Relaxed structures: TaFe

Films of TaFe with (110) faces were cut to different thicknesses. Each has the bulk's composition, and bare surfaces. The in-plane lattice was held at the bulk's, and all atoms relaxed.

TaFe (Pm-3m), spin-polarized, relaxed in PBEsol (VASP):
{"group": "Pm-3m", "cell": {"a": 3.027}, "sites": [["Fe", "1b", 0.5, 0.5, 0.5], ["Ta", "1a", 0, 0, 0]]}

TaFe (Pm-3m), spin-polarized, relaxed in LDA (our DFT code):
{"group": "Pm-3m", "cell": {"a": 2.998}, "sites": [["Fe", "1b", 0.5, 0.5, 0.5], ["Ta", "1a", 0, 0, 0]]}

The (110) surface of TaFe (Pm-3m), 4.3 Å film, spin-polarized, relaxed in PBEsol (VASP):
4
Lattice="3.0271 0 0 0 4.2809 0 0 0 15.1405" pbc="T T F"
Ta 0 2.14 6.508
Fe 1.514 0 6.744
Fe 1.514 2.14 8.397
Ta 0 0 8.633

The (110) surface of TaFe (Pm-3m), 4.3 Å film, spin-polarized, relaxed in LDA (our DFT code):
4
Lattice="2.998 0 0 0 4.2398 0 0 0 15.1405" pbc="T T F"
Ta 0 2.12 6.512
Fe 1.499 0 6.757
Fe 1.499 2.12 8.384
Ta 0 0 8.629

The (110) surface of TaFe (Pm-3m), 6.4 Å film, spin-polarized, relaxed in PBEsol (VASP):
6
Lattice="3.0271 0 0 0 4.2809 0 0 0 17.2809" pbc="T T F"
Ta 0 2.14 6.481
Fe 1.514 0 6.701
Ta 0 0 8.64
Fe 1.514 2.14 8.64
Fe 1.514 0 10.58
Ta 0 2.14 10.8

The (110) surface of TaFe (Pm-3m), 6.4 Å film, spin-polarized, relaxed in LDA (our DFT code):
6
Lattice="2.998 0 0 0 4.2398 0 0 0 17.2809" pbc="T T F"
Ta 0 2.12 6.494
Fe 1.499 0 6.721
Ta 0 0 8.64
Fe 1.499 2.12 8.64
Fe 1.499 0 10.56
Ta 0 2.12 10.787

The (110) surface of TaFe (Pm-3m), 8.6 Å film, spin-polarized, relaxed in PBEsol (VASP):
8
Lattice="3.0271 0 0 0 4.2809 0 0 0 19.4214" pbc="T T F"
Ta 0 2.14 6.484
Fe 1.514 0 6.713
Ta 0 0 8.627
Fe 1.514 2.14 8.61
Fe 1.514 0 10.811
Ta 0 2.14 10.794
Fe 1.514 2.14 12.708
Ta 0 0 12.938

The (110) surface of TaFe (Pm-3m), 8.6 Å film, spin-polarized, relaxed in LDA (our DFT code):
8
Lattice="2.998 0 0 0 4.2398 0 0 0 19.4214" pbc="T T F"
Ta 0 2.12 6.509
Fe 1.499 0 6.744
Ta 0 0 8.635
Fe 1.499 2.12 8.626
Fe 1.499 0 10.795
Ta 0 2.12 10.786
Fe 1.499 2.12 12.678
Ta 0 0 12.913

The (110) surface of TaFe (Pm-3m), 10.7 Å film, spin-polarized, relaxed in PBEsol (VASP):
10
Lattice="3.0271 0 0 0 4.2809 0 0 0 21.5618" pbc="T T F"
Ta 0 2.14 6.481
Fe 1.514 0 6.71
Ta 0 0 8.635
Fe 1.514 2.14 8.591
Fe 1.514 0 10.781
Ta 0 2.14 10.781
Ta 0 0 12.926
Fe 1.514 2.14 12.97
Fe 1.514 0 14.851
Ta 0 2.14 15.081

The (110) surface of TaFe (Pm-3m), 10.7 Å film, spin-polarized, relaxed in LDA (our DFT code):
10
Lattice="2.998 0 0 0 4.2398 0 0 0 21.5618" pbc="T T F"
Ta 0 2.12 6.52
Fe 1.499 0 6.754
Fe 1.499 2.12 8.621
Ta 0 0 8.655
Fe 1.499 0 10.781
Ta 0 2.12 10.781
Ta 0 0 12.906
Fe 1.499 2.12 12.941
Fe 1.499 0 14.808
Ta 0 2.12 15.042
